Relaxed structures: Cd2ZnS2Se

Biaxial strain was applied to Cd2ZnS2Se in the (001) plane. Positive strain is tensile. Indices refer to the conventional cell of the ordered crystal (I-4m2). The atoms and the rest of the lattice relaxed, so that the only stress is the imposed one.

Cd2ZnS2Se (I-4m2), relaxed in WC (GPAW):
{"group": "I-4m2", "cell": {"a": 4.045, "c": 17.415}, "sites": [["Cd", "4e", 0, 0, 0.1559], ["S", "4f", 0, 0.5, 0.5698], ["Se", "2c", 0, 0.5, 0.25], ["Zn", "2b", 0, 0, 0.5]]}

Cd2ZnS2Se (I-4m2), relaxed in r2SCAN (GPAW):
{"group": "I-4m2", "cell": {"a": 4.07, "c": 17.565}, "sites": [["Cd", "4e", 0, 0, 0.1558], ["S", "4f", 0, 0.5, 0.5694], ["Se", "2c", 0, 0.5, 0.25], ["Zn", "2b", 0, 0, 0.5]]}

Cd2ZnS2Se (I-4m2), relaxed in LDA (SIESTA):
{"group": "I-4m2", "cell": {"a": 4.022, "c": 17.291}, "sites": [["Cd", "4e", 0, 0, 0.1558], ["S", "4f", 0, 0.5, 0.5702], ["Se", "2c", 0, 0.5, 0.25], ["Zn", "2b", 0, 0, 0.5]]}

Cd2ZnS2Se (I-4m2), -1% biaxial strain in the (001) plane, relaxed in PBEsol (VASP):
{"group": "I-4m2", "cell": {"a": 4.01, "c": 17.68}, "sites": [["Cd", "4e", 0, 0, 0.156], ["S", "4f", 0, 0.5, 0.5698], ["Se", "2c", 0, 0.5, 0.25], ["Zn", "2b", 0, 0, 0.5]]}

Cd2ZnS2Se (I-4m2), -1% biaxial strain in the (001) plane, relaxed in WC (GPAW):
{"group": "I-4m2", "cell": {"a": 4.004, "c": 17.651}, "sites": [["Cd", "4e", 0, 0, 0.1561], ["S", "4f", 0, 0.5, 0.57], ["Se", "2c", 0, 0.5, 0.25], ["Zn", "2b", 0, 0, 0.5]]}

Cd2ZnS2Se (I-4m2), -1% biaxial strain in the (001) plane, relaxed in LDA (SIESTA):
{"group": "I-4m2", "cell": {"a": 3.982, "c": 17.533}, "sites": [["Cd", "4e", 0, 0, 0.156], ["S", "4f", 0, 0.5, 0.5704], ["Se", "2c", 0, 0.5, 0.25], ["Zn", "2b", 0, 0, 0.5]]}

Cd2ZnS2Se (I-4m2), -0.5% biaxial strain in the (001) plane, relaxed in PBEsol (VASP):
{"group": "I-4m2", "cell": {"a": 4.03, "c": 17.563}, "sites": [["Cd", "4e", 0, 0, 0.1559], ["S", "4f", 0, 0.5, 0.5697], ["Se", "2c", 0, 0.5, 0.25], ["Zn", "2b", 0, 0, 0.5]]}

Cd2ZnS2Se (I-4m2), -0.5% biaxial strain in the (001) plane, relaxed in WC (GPAW):
{"group": "I-4m2", "cell": {"a": 4.025, "c": 17.534}, "sites": [["Cd", "4e", 0, 0, 0.156], ["S", "4f", 0, 0.5, 0.5699], ["Se", "2c", 0, 0.5, 0.25], ["Zn", "2b", 0, 0, 0.5]]}

Cd2ZnS2Se (I-4m2), -0.5% biaxial strain in the (001) plane, relaxed in LDA (SIESTA):
{"group": "I-4m2", "cell": {"a": 4.002, "c": 17.412}, "sites": [["Cd", "4e", 0, 0, 0.1559], ["S", "4f", 0, 0.5, 0.5703], ["Se", "2c", 0, 0.5, 0.25], ["Zn", "2b", 0, 0, 0.5]]}

Cd2ZnS2Se (I-4m2), +0.5% biaxial strain in the (001) plane, relaxed in PBEsol (VASP):
{"group": "I-4m2", "cell": {"a": 4.071, "c": 17.324}, "sites": [["Cd", "4e", 0, 0, 0.1557], ["S", "4f", 0, 0.5, 0.5695], ["Se", "2c", 0, 0.5, 0.25], ["Zn", "2b", 0, 0, 0.5]]}

Cd2ZnS2Se (I-4m2), +0.5% biaxial strain in the (001) plane, relaxed in WC (GPAW):
{"group": "I-4m2", "cell": {"a": 4.065, "c": 17.295}, "sites": [["Cd", "4e", 0, 0, 0.1558], ["S", "4f", 0, 0.5, 0.5697], ["Se", "2c", 0, 0.5, 0.25], ["Zn", "2b", 0, 0, 0.5]]}

Cd2ZnS2Se (I-4m2), +0.5% biaxial strain in the (001) plane, relaxed in LDA (SIESTA):
{"group": "I-4m2", "cell": {"a": 4.042, "c": 17.168}, "sites": [["Cd", "4e", 0, 0, 0.1557], ["S", "4f", 0, 0.5, 0.5701], ["Se", "2c", 0, 0.5, 0.25], ["Zn", "2b", 0, 0, 0.5]]}

Cd2ZnS2Se (I-4m2), +1% biaxial strain in the (001) plane, relaxed in PBEsol (VASP):
{"group": "I-4m2", "cell": {"a": 4.091, "c": 17.203}, "sites": [["Cd", "4e", 0, 0, 0.1556], ["S", "4f", 0, 0.5, 0.5694], ["Se", "2c", 0, 0.5, 0.25], ["Zn", "2b", 0, 0, 0.5]]}

Cd2ZnS2Se (I-4m2), +1% biaxial strain in the (001) plane, relaxed in WC (GPAW):
{"group": "I-4m2", "cell": {"a": 4.085, "c": 17.174}, "sites": [["Cd", "4e", 0, 0, 0.1557], ["S", "4f", 0, 0.5, 0.5696], ["Se", "2c", 0, 0.5, 0.25], ["Zn", "2b", 0, 0, 0.5]]}

Cd2ZnS2Se (I-4m2), +1% biaxial strain in the (001) plane, relaxed in r2SCAN (GPAW):
{"group": "I-4m2", "cell": {"a": 4.11, "c": 17.324}, "sites": [["Cd", "4e", 0, 0, 0.1556], ["S", "4f", 0, 0.5, 0.5692], ["Se", "2c", 0, 0.5, 0.25], ["Zn", "2b", 0, 0, 0.5]]}

Cd2ZnS2Se (I-4m2), +1% biaxial strain in the (001) plane, relaxed in LDA (SIESTA):
{"group": "I-4m2", "cell": {"a": 4.063, "c": 17.042}, "sites": [["Cd", "4e", 0, 0, 0.1556], ["S", "4f", 0, 0.5, 0.57], ["Se", "2c", 0, 0.5, 0.25], ["Zn", "2b", 0, 0, 0.5]]}

Cd2ZnS2Se (I-4m2), +1% biaxial strain in the (001) plane, other dimensions held, relaxed in PBEsol (VASP):
{"group": "I-4m2", "cell": {"a": 4.091, "c": 17.444}, "sites": [["Cd", "4e", 0, 0, 0.1558], ["S", "4f", 0, 0.5, 0.5696], ["Se", "2c", 0, 0.5, 0.25], ["Zn", "2b", 0, 0, 0.5]]}

Cd2ZnS2Se (I-4m2), +1% biaxial strain in the (001) plane, other dimensions held, relaxed in WC (GPAW):
{"group": "I-4m2", "cell": {"a": 4.085, "c": 17.415}, "sites": [["Cd", "4e", 0, 0, 0.1559], ["S", "4f", 0, 0.5, 0.5698], ["Se", "2c", 0, 0.5, 0.25], ["Zn", "2b", 0, 0, 0.5]]}

Cd2ZnS2Se (I-4m2), +1% biaxial strain in the (001) plane, other dimensions held, relaxed in LDA (SIESTA):
{"group": "I-4m2", "cell": {"a": 4.063, "c": 17.291}, "sites": [["Cd", "4e", 0, 0, 0.1558], ["S", "4f", 0, 0.5, 0.5702], ["Se", "2c", 0, 0.5, 0.25], ["Zn", "2b", 0, 0, 0.5]]}
